Relaxed structures: Co2PtNiSi4

Biaxial strain was applied to Co2PtNiSi4 in the (001) plane. Positive strain is tensile. Indices refer to the conventional cell of the ordered crystal (Pm). The atoms and the rest of the lattice relaxed, so that the only stress is the imposed one.

Co2PtNiSi4 (Pm), relaxed in PBEsol (VASP):
{"group": "Pm", "cell": {"a": 5.143, "b": 3.327, "c": 5.795, "beta": 90.37}, "sites": [["Co", "1b", 0.4945, 0.5, 0.3006], ["Co", "1b", 0.9893, 0.5, 0.1978], ["Ni", "1a", 0.0024, 0, 0.8112], ["Pt", "1a", 0.5022, 0, 0.6918], ["Si", "1a", 0.1828, 0, 0.3957], ["Si", "1a", 0.6869, 0, 0.096], ["Si", "1b", 0.3099, 0.5, 0.9415], ["Si", "1b", 0.8322, 0.5, 0.5653]]}

Co2PtNiSi4 (Pm), -1% biaxial strain in the (001) plane, relaxed in PBEsol (VASP):
{"group": "Pm", "cell": {"a": 5.091, "b": 3.294, "c": 5.848, "beta": 90.4}, "sites": [["Co", "1b", 0.4944, 0.5, 0.3002], ["Co", "1b", 0.9891, 0.5, 0.1986], ["Ni", "1a", 0.0021, 0, 0.8109], ["Pt", "1a", 0.5018, 0, 0.6925], ["Si", "1a", 0.1837, 0, 0.3965], ["Si", "1a", 0.6869, 0, 0.0944], ["Si", "1b", 0.3092, 0.5, 0.9432], ["Si", "1b", 0.8329, 0.5, 0.5637]]}

Co2PtNiSi4 (Pm), -2% biaxial strain in the (001) plane, relaxed in PBEsol (VASP):
{"group": "Pm", "cell": {"a": 5.04, "b": 3.261, "c": 5.902, "beta": 90.45}, "sites": [["Co", "1b", 0.4944, 0.5, 0.2996], ["Co", "1b", 0.989, 0.5, 0.1996], ["Ni", "1a", 0.0017, 0, 0.8107], ["Pt", "1a", 0.5014, 0, 0.6931], ["Si", "1a", 0.1846, 0, 0.3973], ["Si", "1a", 0.687, 0, 0.0927], ["Si", "1b", 0.3084, 0.5, 0.9449], ["Si", "1b", 0.8335, 0.5, 0.5622]]}

Co2PtNiSi4 (Pm), -3% biaxial strain in the (001) plane, relaxed in PBEsol (VASP):
{"group": "Pm", "cell": {"a": 4.989, "b": 3.227, "c": 5.96, "beta": 90.49}, "sites": [["Co", "1b", 0.4947, 0.5, 0.2989], ["Co", "1b", 0.9891, 0.5, 0.2005], ["Ni", "1a", 0.0011, 0, 0.8104], ["Pt", "1a", 0.5008, 0, 0.6938], ["Si", "1a", 0.1856, 0, 0.3982], ["Si", "1a", 0.6873, 0, 0.0909], ["Si", "1b", 0.3074, 0.5, 0.9466], ["Si", "1b", 0.834, 0.5, 0.5606]]}

Co2PtNiSi4 (Pm), -3% biaxial strain in the (001) plane, other dimensions held, relaxed in PBEsol (VASP):
{"group": "Pm", "cell": {"a": 4.989, "b": 3.227, "c": 5.795, "beta": 90.36}, "sites": [["Co", "1b", 0.4931, 0.5, 0.302], ["Co", "1b", 0.9871, 0.5, 0.1967], ["Ni", "1a", 0.0033, 0, 0.8119], ["Pt", "1a", 0.5029, 0, 0.6916], ["Si", "1a", 0.182, 0, 0.3963], ["Si", "1a", 0.685, 0, 0.0935], ["Si", "1b", 0.31, 0.5, 0.9448], ["Si", "1b", 0.8366, 0.5, 0.5632]]}
